Relaxed structures: Ir2Sn2SeS

Biaxial strain was applied to Ir2Sn2SeS in the (010) plane. Positive strain is tensile. Indices refer to the conventional cell of the ordered crystal (Pc). The atoms and the rest of the lattice relaxed, so that the only stress is the imposed one.

Ir2Sn2SeS (Pc), relaxed in HSE06:
{"group": "Pc", "cell": {"a": 6.309, "b": 6.267, "c": 6.335, "beta": 112.29}, "sites": [["Ir", "2a", 0.298, 0.2552, 0.3029], ["Ir", "2a", 0.708, 0.2331, 0.6921], ["S", "2a", 0.6492, 0.1199, 0.316], ["Se", "2a", 0.3495, 0.3793, 0.6855], ["Sn", "2a", 0.1419, 0.11, 0.8797], ["Sn", "2a", 0.8534, 0.3833, 0.1239]]}

Ir2Sn2SeS (Pc), relaxed in PBEsol:
{"group": "Pc", "cell": {"a": 6.319, "b": 6.257, "c": 6.336, "beta": 112.49}, "sites": [["Ir", "2a", 0.2988, 0.2556, 0.3021], ["Ir", "2a", 0.7076, 0.231, 0.6926], ["S", "2a", 0.6497, 0.1177, 0.3163], ["Se", "2a", 0.3487, 0.3802, 0.6853], ["Sn", "2a", 0.1415, 0.109, 0.8789], ["Sn", "2a", 0.8537, 0.3843, 0.1248]]}

Ir2Sn2SeS (Pc), relaxed in r2SCAN:
{"group": "Pc", "cell": {"a": 6.348, "b": 6.294, "c": 6.375, "beta": 112.32}, "sites": [["Ir", "2a", 0.2966, 0.2541, 0.3018], ["Ir", "2a", 0.7094, 0.2341, 0.6934], ["S", "2a", 0.6493, 0.119, 0.3166], ["Se", "2a", 0.3494, 0.38, 0.6849], ["Sn", "2a", 0.1418, 0.1105, 0.8793], ["Sn", "2a", 0.8536, 0.383, 0.124]]}

Ir2Sn2SeS (Pc), -2.4% biaxial strain in the (010) plane, relaxed in HSE06:
{"group": "Pc", "cell": {"a": 6.158, "b": 6.355, "c": 6.184, "beta": 112.3}, "sites": [["Ir", "2a", 0.2976, 0.2553, 0.3024], ["Ir", "2a", 0.7083, 0.2333, 0.6923], ["S", "2a", 0.6518, 0.1176, 0.3135], ["Se", "2a", 0.3467, 0.3818, 0.6882], ["Sn", "2a", 0.1436, 0.1068, 0.8775], ["Sn", "2a", 0.8521, 0.3855, 0.1261]]}

Ir2Sn2SeS (Pc), -2.4% biaxial strain in the (010) plane, relaxed in PBEsol:
{"group": "Pc", "cell": {"a": 6.168, "b": 6.351, "c": 6.184, "beta": 112.49}, "sites": [["Ir", "2a", 0.2983, 0.2558, 0.3015], ["Ir", "2a", 0.7079, 0.2311, 0.693], ["S", "2a", 0.6526, 0.1154, 0.3139], ["Se", "2a", 0.3456, 0.3828, 0.6879], ["Sn", "2a", 0.1434, 0.1055, 0.8766], ["Sn", "2a", 0.8522, 0.3867, 0.127]]}

Ir2Sn2SeS (Pc), -2.4% biaxial strain in the (010) plane, relaxed in r2SCAN:
{"group": "Pc", "cell": {"a": 6.197, "b": 6.382, "c": 6.222, "beta": 112.32}, "sites": [["Ir", "2a", 0.2965, 0.2543, 0.3018], ["Ir", "2a", 0.7093, 0.2342, 0.6931], ["S", "2a", 0.6519, 0.117, 0.3139], ["Se", "2a", 0.3466, 0.3823, 0.6879], ["Sn", "2a", 0.1433, 0.1073, 0.8774], ["Sn", "2a", 0.8524, 0.3853, 0.126]]}

Ir2Sn2SeS (Pc), -1.2% biaxial strain in the (010) plane, relaxed in HSE06:
{"group": "Pc", "cell": {"a": 6.234, "b": 6.309, "c": 6.26, "beta": 112.3}, "sites": [["Ir", "2a", 0.2978, 0.2552, 0.3027], ["Ir", "2a", 0.7081, 0.2332, 0.6921], ["S", "2a", 0.6504, 0.1188, 0.3148], ["Se", "2a", 0.3482, 0.3806, 0.6868], ["Sn", "2a", 0.1427, 0.1085, 0.8786], ["Sn", "2a", 0.8528, 0.3843, 0.125]]}

Ir2Sn2SeS (Pc), -1.2% biaxial strain in the (010) plane, relaxed in PBEsol:
{"group": "Pc", "cell": {"a": 6.243, "b": 6.303, "c": 6.26, "beta": 112.49}, "sites": [["Ir", "2a", 0.2986, 0.2556, 0.3019], ["Ir", "2a", 0.7077, 0.231, 0.6928], ["S", "2a", 0.6511, 0.1166, 0.315], ["Se", "2a", 0.3472, 0.3815, 0.6867], ["Sn", "2a", 0.1424, 0.1074, 0.8778], ["Sn", "2a", 0.853, 0.3854, 0.1258]]}

Ir2Sn2SeS (Pc), -1.2% biaxial strain in the (010) plane, relaxed in r2SCAN:
{"group": "Pc", "cell": {"a": 6.273, "b": 6.336, "c": 6.299, "beta": 112.32}, "sites": [["Ir", "2a", 0.2965, 0.2542, 0.3018], ["Ir", "2a", 0.7093, 0.2341, 0.6932], ["S", "2a", 0.6505, 0.118, 0.3152], ["Se", "2a", 0.3481, 0.3811, 0.6865], ["Sn", "2a", 0.1425, 0.109, 0.8783], ["Sn", "2a", 0.8531, 0.3841, 0.125]]}

Ir2Sn2SeS (Pc), +1.2% biaxial strain in the (010) plane, relaxed in HSE06:
{"group": "Pc", "cell": {"a": 6.385, "b": 6.226, "c": 6.412, "beta": 112.3}, "sites": [["Ir", "2a", 0.2982, 0.255, 0.3029], ["Ir", "2a", 0.7079, 0.2332, 0.6923], ["S", "2a", 0.6479, 0.1208, 0.3173], ["Se", "2a", 0.3508, 0.3782, 0.684], ["Sn", "2a", 0.1412, 0.1115, 0.8805], ["Sn", "2a", 0.8539, 0.3823, 0.1229]]}

Ir2Sn2SeS (Pc), +1.2% biaxial strain in the (010) plane, relaxed in PBEsol:
{"group": "Pc", "cell": {"a": 6.395, "b": 6.214, "c": 6.412, "beta": 112.49}, "sites": [["Ir", "2a", 0.299, 0.2554, 0.3022], ["Ir", "2a", 0.7076, 0.2309, 0.6926], ["S", "2a", 0.6484, 0.1187, 0.3176], ["Se", "2a", 0.3501, 0.379, 0.6839], ["Sn", "2a", 0.1407, 0.1106, 0.8798], ["Sn", "2a", 0.8542, 0.3832, 0.1238]]}

Ir2Sn2SeS (Pc), +1.2% biaxial strain in the (010) plane, relaxed in r2SCAN:
{"group": "Pc", "cell": {"a": 6.425, "b": 6.253, "c": 6.452, "beta": 112.32}, "sites": [["Ir", "2a", 0.2967, 0.254, 0.3016], ["Ir", "2a", 0.7094, 0.234, 0.6938], ["S", "2a", 0.648, 0.1198, 0.3179], ["Se", "2a", 0.3507, 0.379, 0.6834], ["Sn", "2a", 0.1412, 0.112, 0.88], ["Sn", "2a", 0.854, 0.3821, 0.1232]]}

Ir2Sn2SeS (Pc), +2.4% biaxial strain in the (010) plane, relaxed in HSE06:
{"group": "Pc", "cell": {"a": 6.461, "b": 6.188, "c": 6.488, "beta": 112.3}, "sites": [["Ir", "2a", 0.2983, 0.2549, 0.3029], ["Ir", "2a", 0.7079, 0.2332, 0.6925], ["S", "2a", 0.6468, 0.1217, 0.3187], ["Se", "2a", 0.3521, 0.3772, 0.6825], ["Sn", "2a", 0.1406, 0.1127, 0.8814], ["Sn", "2a", 0.8543, 0.3815, 0.1219]]}

Ir2Sn2SeS (Pc), +2.4% biaxial strain in the (010) plane, relaxed in PBEsol:
{"group": "Pc", "cell": {"a": 6.471, "b": 6.174, "c": 6.488, "beta": 112.49}, "sites": [["Ir", "2a", 0.2993, 0.2553, 0.3022], ["Ir", "2a", 0.7075, 0.2309, 0.6928], ["S", "2a", 0.6472, 0.1197, 0.319], ["Se", "2a", 0.3514, 0.3779, 0.6824], ["Sn", "2a", 0.14, 0.1119, 0.8807], ["Sn", "2a", 0.8547, 0.3824, 0.1228]]}

Ir2Sn2SeS (Pc), +2.4% biaxial strain in the (010) plane, relaxed in r2SCAN:
{"group": "Pc", "cell": {"a": 6.501, "b": 6.214, "c": 6.528, "beta": 112.32}, "sites": [["Ir", "2a", 0.2967, 0.2538, 0.3013], ["Ir", "2a", 0.7096, 0.234, 0.6943], ["S", "2a", 0.6469, 0.1206, 0.3194], ["Se", "2a", 0.3519, 0.378, 0.6818], ["Sn", "2a", 0.1406, 0.1132, 0.8808], ["Sn", "2a", 0.8544, 0.3813, 0.1224]]}

Ir2Sn2SeS (Pc), +2.4% biaxial strain in the (010) plane, other dimensions held, relaxed in HSE06:
{"group": "Pc", "cell": {"a": 6.461, "b": 6.266, "c": 6.488, "beta": 112.3}, "sites": [["Ir", "2a", 0.2982, 0.2545, 0.3027], ["Ir", "2a", 0.7079, 0.2338, 0.6927], ["S", "2a", 0.6467, 0.1211, 0.319], ["Se", "2a", 0.3519, 0.3782, 0.6824], ["Sn", "2a", 0.1411, 0.1118, 0.8809], ["Sn", "2a", 0.8541, 0.3824, 0.1222]]}

Ir2Sn2SeS (Pc), +2.4% biaxial strain in the (010) plane, other dimensions held, relaxed in PBEsol:
{"group": "Pc", "cell": {"a": 6.471, "b": 6.257, "c": 6.488, "beta": 112.49}, "sites": [["Ir", "2a", 0.2992, 0.2549, 0.302], ["Ir", "2a", 0.7074, 0.2313, 0.6931], ["S", "2a", 0.6472, 0.1186, 0.3194], ["Se", "2a", 0.3512, 0.3792, 0.6822], ["Sn", "2a", 0.1405, 0.1109, 0.8801], ["Sn", "2a", 0.8545, 0.3833, 0.1231]]}

Ir2Sn2SeS (Pc), +2.4% biaxial strain in the (010) plane, other dimensions held, relaxed in r2SCAN:
{"group": "Pc", "cell": {"a": 6.501, "b": 6.293, "c": 6.528, "beta": 112.32}, "sites": [["Ir", "2a", 0.2966, 0.2534, 0.3012], ["Ir", "2a", 0.7096, 0.2347, 0.6944], ["S", "2a", 0.6468, 0.12, 0.3197], ["Se", "2a", 0.3518, 0.379, 0.6817], ["Sn", "2a", 0.1409, 0.1123, 0.8803], ["Sn", "2a", 0.8543, 0.3821, 0.1226]]}
